Relaxed structures: Zn2STe

One point defect at a time was put into Zn2STe: S vacancy (site 2 of 2); Zn vacancy (next to 3 S and 1 Te); Te vacancy (site 2 of 2). The perfect cell has 32 atoms. Its lattice was held, and the atoms relaxed.

A neutral S vacancy (site 2 of 2) in Zn2STe (R3m), 32-atom cell, relaxed in r2SCAN:
31
Lattice="4.074 7.0564 0 4.074 -7.0564 0 0 -4.7043 -13.3219" pbc="T T T"
Zn 6.157 -1.27 -13.295
S 6.231 -5.946 -12.791
S 4.089 -9.579 -12.736
S 4.107 -2.411 -12.672
S 2.144 -5.964 -12.642
Zn 4.067 -9.519 -10.402
Zn 6.184 -5.918 -10.436
Zn 2.052 -5.911 -10.302
Zn 4.093 -2.388 -10.335
Te 2.015 -1.219 -9.358
Te 4.134 -4.757 -9.318
Te 6.146 -1.225 -9.275
Te 4.081 2.306 -9.217
Zn 4.116 -4.672 -6.689
Zn 1.928 -1.182 -6.727
Zn 6.132 -1.187 -6.63
Zn 4.018 2.447 -6.551
Te 4.026 -2.318 -5.689
Te 1.998 1.141 -5.579
Te 6.104 1.221 -5.648
Te 4.055 4.8 -5.398
Zn 5.376 1.617 -3.195
Zn 4.106 -2.565 -3.065
Zn 1.831 0.993 -2.857
Zn 0.642 -1.366 -2.768
S 5.958 -3.774 -2.371
S 4.01 -0.048 -2.351
S 1.967 -3.398 -2.308
Zn 0.193 -0.15 -0.271
Zn 2.031 3.432 -0.087
Zn 4.165 -0.042 -0.012

A neutral S vacancy (site 2 of 2) in Zn2STe (R3m), 32-atom cell, relaxed in PBEsol:
31
Lattice="4.0425 7.0018 0 4.0425 -7.0018 0 0 -4.6679 -13.2353" pbc="T T T"
Zn 6.115 -1.257 -13.206
S 4.069 -9.503 -12.666
S 6.197 -5.894 -12.719
S 2.134 -5.918 -12.56
S 4.078 -2.391 -12.592
Zn 6.145 -5.87 -10.381
Zn 4.035 -9.457 -10.348
Zn 4.058 -2.368 -10.269
Zn 2.038 -5.865 -10.234
Te 4.11 -4.722 -9.257
Te 1.991 -1.208 -9.299
Te 6.103 -1.221 -9.215
Te 4.05 2.284 -9.141
Zn 1.895 -1.179 -6.69
Zn 4.096 -4.632 -6.647
Zn 6.084 -1.183 -6.592
Zn 3.977 2.423 -6.491
Te 3.985 -2.294 -5.652
Te 6.063 1.21 -5.619
Te 1.975 1.119 -5.519
Te 4.015 4.76 -5.334
Zn 5.328 1.6 -3.181
Zn 4.068 -2.528 -3.039
Zn 1.797 0.984 -2.812
Zn 0.629 -1.358 -2.747
S 5.927 -3.732 -2.37
S 1.946 -3.368 -2.293
S 3.964 -0.057 -2.335
Zn 0.206 -0.139 -0.299
Zn 2.025 3.413 -0.091
Zn 4.137 -0.046 -0.005

A neutral Zn vacancy (next to 3 S and 1 Te) in Zn2STe (R3m), 32-atom cell, relaxed in r2SCAN:
{"group": "R3m", "cell": {"a": 8.148, "c": 39.966}, "sites": [["S", "3a", 0, 0, 0.0596], ["S", "3a", 0, 0, 0.6502], ["S", "9b", 0.1667, 0.3333, 0.9844], ["S", "9b", 0.1689, 0.3377, 0.3929], ["Te", "3a", 0, 0, 0.4679], ["Te", "3a", 0, 0, 0.899], ["Te", "9b", 0.0001, 0.5001, 0.8988], ["Te", "9b", 0.1679, 0.3358, 0.8071], ["Zn", "3a", 0, 0, 0.002], ["Zn", "3a", 0, 0, 0.5937], ["Zn", "3a", 0, 0, 0.8334], ["Zn", "9b", 0.0003, 0.5002, 0.5941], ["Zn", "9b", 0.0171, 0.5085, 0.404], ["Zn", "9b", 0.1674, 0.3347, 0.3362], ["Zn", "9b", 0.1739, 0.3478, 0.1668]]}

A neutral Zn vacancy (next to 3 S and 1 Te) in Zn2STe (R3m), 32-atom cell, relaxed in PBEsol:
{"group": "R3m", "cell": {"a": 8.085, "c": 39.706}, "sites": [["S", "3a", 0, 0, 0.3493], ["S", "3a", 0, 0, 0.9401], ["S", "9b", 0.0003, 0.5001, 0.3488], ["S", "9b", 0.0013, 0.5007, 0.9399], ["Te", "3a", 0, 0, 0.1012], ["Te", "3a", 0, 0, 0.5339], ["Te", "9b", 0.0006, 0.5003, 0.1014], ["Te", "9b", 0.0035, 0.5018, 0.5265], ["Zn", "3a", 0, 0, 0.1668], ["Zn", "3a", 0, 0, 0.4059], ["Zn", "3a", 0, 0, 0.998], ["Zn", "9b", 0.0012, 0.5006, 0.997], ["Zn", "9b", 0.0179, 0.5089, 0.1668], ["Zn", "9b", 0.1667, 0.3335, 0.7392], ["Zn", "9b", 0.1752, 0.3503, 0.9291]]}

A neutral Te vacancy (site 2 of 2) in Zn2STe (R3m), 32-atom cell, relaxed in r2SCAN:
{"group": "R3m", "cell": {"a": 8.148, "c": 39.966}, "sites": [["S", "3a", 0, 0, 0.0585], ["S", "3a", 0, 0, 0.6524], ["S", "9b", 0.0026, 0.5013, 0.0599], ["S", "9b", 0.1672, 0.3343, 0.9832], ["Te", "3a", 0, 0, 0.8976], ["Te", "9b", 0.1693, 0.3385, 0.2319], ["Te", "9b", 0.1727, 0.3454, 0.8103], ["Zn", "3a", 0, 0, 0.3986], ["Zn", "3a", 0, 0, 0.5941], ["Zn", "3a", 0, 0, 0.8302], ["Zn", "3a", 0, 0, 0.9998], ["Zn", "9b", 0.0007, 0.5003, 0.0004], ["Zn", "9b", 0.0017, 0.5009, 0.5909], ["Zn", "9b", 0.1703, 0.3407, 0.7449], ["Zn", "9b", 0.2084, 0.4168, 0.1657]]}

A neutral Te vacancy (site 2 of 2) in Zn2STe (R3m), 32-atom cell, relaxed in PBEsol:
{"group": "R3m", "cell": {"a": 8.085, "c": 39.706}, "sites": [["S", "3a", 0, 0, 0.3474], ["S", "3a", 0, 0, 0.9415], ["S", "9b", 0.001, 0.5005, 0.3501], ["S", "9b", 0.1675, 0.335, 0.2733], ["Te", "3a", 0, 0, 0.1028], ["Te", "9b", 0.0055, 0.5028, 0.1017], ["Te", "9b", 0.0144, 0.5072, 0.5228], ["Zn", "3a", 0, 0, 0.0003], ["Zn", "3a", 0, 0, 0.1701], ["Zn", "3a", 0, 0, 0.4057], ["Zn", "3a", 0, 0, 0.6012], ["Zn", "9b", 0.0073, 0.5037, 0.5883], ["Zn", "9b", 0.0865, 0.5433, 0.1678], ["Zn", "9b", 0.1672, 0.3344, 0.3329], ["Zn", "9b", 0.1677, 0.3354, 0.7425]]}
